TmTiFe10Ni (Imm2)

The starting structure is that of HoTiFe11 (Imm2), with Ho replaced by Tm, and the Fe on one of its sites replaced by Ni.

Method
VASP relaxed the atoms and the lattice in PBE, with PBE PAW potentials (Ti_pv, Fe_pv, Ni_pv, Tm_3), a 520 eV cutoff, Gaussian smearing of 0.1 eV and 6×6×6 k-points along the computed cell's own vectors. The spins are collinear and spin–orbit coupling is left out, so no moment has an orbital part. An atom's moment is the part within a sphere round it, so the atoms' moments needn't add up to the cell's. In a test, such moments on V to Ni lay typically 0.2 to 0.4 μB from measured ordered moments. In a test, a search of spin orders like the one below ended with antiparallel spins for three in four known antiferromagnets, and with parallel ones for seven in eight ferromagnets.

Computing times, on virtual CPUs of a shared Intel Xeon server
Method | k-points | Work | Runs | Total CPU time
PBE (VASP) | 6×6×6 | 1 cell of 13 atoms, relaxed | 6 | 21 h
A total includes any relaxation, mostly from another method's geometry, and further runs for band edges, spin states, other properties or references, whose cells and meshes can differ.

The 4f electrons of Tm are frozen in the core, as in Tm³⁺, so no computed moment includes theirs. By Hund's rules the free ion has 7 μB, from spin and orbit together, and a crystal's field can lower that. The PBE formation energy is against the pure elements, each relaxed by the same method, and has no fitted corrections. In a test on known compounds, such values lay typically 0.05 eV per atom from measured enthalpies, and over 0.18 in one case of ten. It doesn't show whether the crystal is stable against other compounds.

Structure
The crystal is orthorhombic (Imm2). Its 13-atom cell in fractional coordinates:
a, b, c = 6.418, 6.418, 6.418 Å; α, β, γ = 137.3°, 97.3°, 97.94°
Ti 0.3672 0.3672 0
Fe 0.9984 0.9995 0.4973
Fe 0.9984 0.5011 0.9989
Fe 0.5022 0.9995 0.0011
Fe 0.5022 0.5011 0.5027
Fe 0.7684 0.2684 0.5
Fe 0.7824 0.5014 0.281
Fe 0.2204 0.5014 0.719
Fe 0.6458 0.6458 0
Fe 0.3567 0.0006 0.3562
Fe 0.6444 0.0006 0.6438
Ni 0.2212 0.7212 0.5
Tm 0.9924 0.9924 0

Spin moments in μB, without the 4f electrons of Tm, in the same order of atoms:
PBE: −0.77 1.84 1.84 1.84 1.84 2.19 2.23 2.23 2.17 2.46 2.46 0.52 −0.43

Results
Net spin moment of the 13-atom cell, without the 4f electrons of Tm: PBE gives 19.90 μB
Formation energy: PBE gives −0.115 eV/atom
Volume: PBE gives 12.84 Å³ per atom

In PBE the state given has antiparallel spins that don't cancel, and no gap or one of under 0.1 eV. Its spins started with sizes of 3 μB on Fe and 1.5 μB on Ni. The crystal was first relaxed from a start with parallel spins, and two other patterns of signs were then tried at that geometry. The first state is the one given. The nearest other had antiparallel spins that cancel, and lay 107 meV per atom of Fe or Ni above it. An order that wasn't tried may lie lower. The relaxation kept the symmetry of the atoms and their starting spins. Any distortions of under 0.02 Å were then averaged out.